Relaxed structures: MgSe

Films of MgSe with (110) faces were cut to different thicknesses. Each has the bulk's composition, and bare surfaces. The in-plane lattice was held at the bulk's, and all atoms relaxed.

The (110) surface of MgSe (F-43m), 4.2 Å film, relaxed in r2SCAN (VASP):
4
Lattice="5.9387 0 0 0 4.1993 0 0 0 15.0987" pbc="T T F"
Se 4.196 0 6.35
Mg 3.228 2.1 7.273
Mg 0.258 0 7.826
Se 1.226 2.1 8.748

The (110) surface of MgSe (F-43m), 16.8 Å film, relaxed in r2SCAN (VASP):
16
Lattice="5.9387 0 0 0 4.1993 0 0 0 27.6911" pbc="T T F"
Se 4.498 0 6.366
Mg 3.286 2.1 6.916
Mg 5.875 0 8.504
Se 1.422 2.1 8.624
Se 4.407 0 10.659
Mg 2.911 2.1 10.733
Mg 5.874 0 12.77
Se 1.421 2.1 12.817
Se 4.39 0 14.874
Mg 2.905 2.1 14.921
Mg 5.881 0 16.958
Se 1.437 2.1 17.032
Se 4.391 0 19.067
Mg 2.905 2.1 19.187
Mg 0.317 0 20.775
Se 1.529 2.1 21.325

The (110) surface of MgSe (F-43m), 16.8 Å film, relaxed in PBEsol (VASP):
16
Lattice="5.936 0 0 0 4.1974 0 0 0 27.6911" pbc="T T F"
Se 4.513 0 6.348
Mg 3.305 2.099 6.953
Mg 5.867 0 8.498
Se 1.415 2.099 8.637
Se 4.399 0 10.651
Mg 2.904 2.099 10.743
Mg 5.864 0 12.763
Se 1.412 2.099 12.825
Se 4.38 0 14.866
Mg 2.896 2.099 14.928
Mg 5.872 0 16.948
Se 1.431 2.099 17.04
Se 4.383 0 19.054
Mg 2.899 2.099 19.193
Mg 0.337 0 20.738
Se 1.545 2.099 21.344
